Relaxed structures: Ag8SF6

In Ag8SF6, every Ag atom was replaced by Li, Na, Cu or Au. Each began in the structure of Ag8SF6, and the atoms and the lattice relaxed within its symmetry.

Ag8SF6 (R-3), relaxed in r2SCAN (VASP):
{"group": "R-3", "cell": {"a": 9.132, "c": 9.907}, "sites": [["Ag", "6c", 0, 0, 0.3507], ["Ag", "18f", 0.0202, 0.7961, 0.144], ["F", "18f", 0.0224, 0.7635, 0.6162], ["S", "3a", 0, 0, 0]]}

Ag8SF6 (R-3), relaxed in PBEsol (Quantum ESPRESSO):
{"group": "R-3", "cell": {"a": 8.959, "c": 10.054}, "sites": [["Ag", "6c", 0, 0, 0.3482], ["Ag", "18f", 0.0171, 0.7974, 0.1435], ["F", "18f", 0.0218, 0.7598, 0.6131], ["S", "3a", 0, 0, 0]]}

Li8SF6 (R-3), relaxed in PBEsol (Quantum ESPRESSO):
{"group": "R-3", "cell": {"a": 8.253, "c": 8.038}, "sites": [["F", "18f", 0.0211, 0.7914, 0.6363], ["Li", "6c", 0, 0, 0.304], ["Li", "18f", 0.0204, 0.6026, 0.7694], ["S", "3a", 0, 0, 0]]}

Na8SF6 (R-3), relaxed in PBEsol (Quantum ESPRESSO):
{"group": "R-3", "cell": {"a": 9.651, "c": 8.861}, "sites": [["F", "18f", 0.017, 0.7839, 0.6539], ["Na", "6c", 0, 0, 0.3095], ["Na", "18f", 0.0402, 0.5927, 0.7893], ["S", "3a", 0, 0, 0]]}

Cu8SF6 (R-3), relaxed in PBEsol (Quantum ESPRESSO):
{"group": "R-3", "cell": {"a": 7.619, "c": 10.538}, "sites": [["Cu", "6c", 0, 0, 0.308], ["Cu", "18f", 0.0225, 0.2263, 0.1382], ["F", "18f", 0.0095, 0.2416, 0.6006], ["S", "3a", 0, 0, 0]]}

Au8SF6 (R-3), unstable to distortion according to a learned potential, relaxed in PBEsol (Quantum ESPRESSO):
{"group": "R-3", "cell": {"a": 9.167, "c": 9.781}, "sites": [["Au", "6c", 0, 0, 0.352], ["Au", "18f", 0.0043, 0.8017, 0.1449], ["F", "18f", 0.0166, 0.7488, 0.6007], ["S", "3a", 0, 0, 0]]}

Na8SF6 (R-3), held on the lattice of Ag8SF6, relaxed in r2SCAN (VASP):
{"group": "R-3", "cell": {"a": 9.131, "c": 9.908}, "sites": [["F", "18f", 0.0064, 0.7849, 0.6298], ["Na", "6c", 0, 0, 0.289], ["Na", "18f", 0.0105, 0.6023, 0.7662], ["S", "3a", 0, 0, 0]]}

Na8SF6 (R-3), held on the lattice of Ag8SF6, relaxed in PBEsol (Quantum ESPRESSO):
{"group": "R-3", "cell": {"a": 8.959, "c": 10.055}, "sites": [["F", "18f", 0.0022, 0.2147, 0.374], ["Na", "6c", 0, 0, 0.276], ["Na", "18f", 0.0024, 0.4, 0.2396], ["S", "3a", 0, 0, 0]]}
